Trigonal Rh3P3ICl5 from first principles

This crystal was derived from RhPCl2 (P3m1) by replacing 16.7% of the Cl by I in an ordered pattern.

We optimised the atoms and lattice with plane-wave r2SCAN+D3(BJ) in our DFT code, keeping the symmetry. For comparison we relaxed it with the hybrid HSE06+D3(BJ) (VASP) and rVV10 (Quantum ESPRESSO).

Computing times, on virtual CPUs of a shared AMD EPYC server
Method | k-points | One run
r2SCAN+D3(BJ) (our DFT code) | 5×5×3 | 60 s on 1 CPU
r2SCAN+D3(BJ) (VASP) | 5×5×3 | not given
rVV10 (Quantum ESPRESSO) | 5×5×3 | not given
r2SCAN+rVV10 (VASP) | 5×5×3 | not given
M08-HX (VASP) | 3×3×2 | not given
HSE06+D3(BJ) (VASP) | 3×3×2 | not given
One run is the wall time to compute the 12-atom cell from scratch, at fixed geometry with those k-points, plus any analysis of its bands, orbitals and charges, which differs between methods. Semilocal runs correct the energies, forces and stresses of HSE06+D3(BJ) (VASP) for a coarse k-mesh, and a single run's time leaves them out.

Spin-orbit coupling is left out of the properties listed below, though the crystal holds I. The formation energy's elemental references include the I2 molecule and orthorhombic P. HSE06+D3(BJ) (VASP): In tests on layered crystals, this functional made a layer's own lattice about 1% too small, and put the layers about 3% too close. The HSE06+D3(BJ) k-mesh is coarse, which can put its gap about 0.1 eV off.

The crystal is trigonal (P31m). Its primitive cell in fractional coordinates:
a, b, c = 6.041, 6.041, 7.96 Å; α, β, γ = 90°, 90°, 120°
P 0.3333 0 0.1301
P 0.6667 0.6667 0.124
P 0 0.3333 0.124
I 0.3333 0 0.4301
Cl 0.6667 0.6667 0.3766
Cl 0 0.3333 0.3766
Cl 0.9982 0.6648 0.795
Cl 0.3333 0.3352 0.795
Cl 0.6685 0 0.795
Rh 0.0012 0 0.9956
Rh 0.3333 0.6679 0.9956
Rh 0.6655 0.3321 0.9956

At 0 K, r2SCAN+D3(BJ) finds no imaginary vibration at the zone centre. Its r2SCAN+D3(BJ) energy of mixing from RhPCl2 and RhPI2 in the P3m1 structure is +6 meV/atom.

Property | r2SCAN+D3(BJ) | HSE06+D3(BJ) | rVV10
Band gap (eV) | 1.61 | 2.39 | 1.13
Formation energy (eV/atom) | −0.884 | −0.887 | −0.809
Volume per atom (Å³) | 20.96 | 20.18 | 21.65
Harmonic-mean electron mass (m_e) | 0.506 | n/a | n/a

In r2SCAN+D3(BJ) the gap is nearly direct in this ordered cell; the valence edge is mainly I p, Cl p and Rh d. M08-HX typically makes a semiconductor's gap 2.1 eV too wide. The hybrid M08-HX in the program VASP disagrees on the band gap, giving 4.89 eV.